Relaxed structures: TiO2

A uniaxial stress strained TiO2 along [001]. Positive strain is tensile. The atoms and the rest of the lattice relaxed, so that the only stress is the imposed one.

TiO2 (I41/amd), -2% uniaxial strain along [001], relaxed in LDA (VASP):
{"group": "I4_1/amd", "origin": 2, "cell": {"a": 3.768, "c": 9.277}, "sites": [["O", "8e", 0, 0.25, 0.1642], ["Ti", "4b", 0, 0.25, 0.375]]}

TiO2 (I41/amd), -1% uniaxial strain along [001], relaxed in LDA (VASP):
{"group": "I4_1/amd", "origin": 2, "cell": {"a": 3.758, "c": 9.372}, "sites": [["O", "8e", 0, 0.25, 0.1656], ["Ti", "4b", 0, 0.25, 0.375]]}

TiO2 (I41/amd), +1% uniaxial strain along [001], relaxed in LDA (VASP):
{"group": "I4_1/amd", "origin": 2, "cell": {"a": 3.737, "c": 9.561}, "sites": [["O", "8e", 0, 0.25, 0.1682], ["Ti", "4b", 0, 0.25, 0.375]]}

TiO2 (I41/amd), +2% uniaxial strain along [001], relaxed in LDA (VASP):
{"group": "I4_1/amd", "origin": 2, "cell": {"a": 3.726, "c": 9.656}, "sites": [["O", "8e", 0, 0.25, 0.1695], ["Ti", "4b", 0, 0.25, 0.375]]}

TiO2 (I41/amd), +2% uniaxial strain along [001], other dimensions held, relaxed in LDA (VASP):
{"group": "I4_1/amd", "origin": 2, "cell": {"a": 3.747, "c": 9.656}, "sites": [["O", "8e", 0, 0.25, 0.1693], ["Ti", "4b", 0, 0.25, 0.375]]}
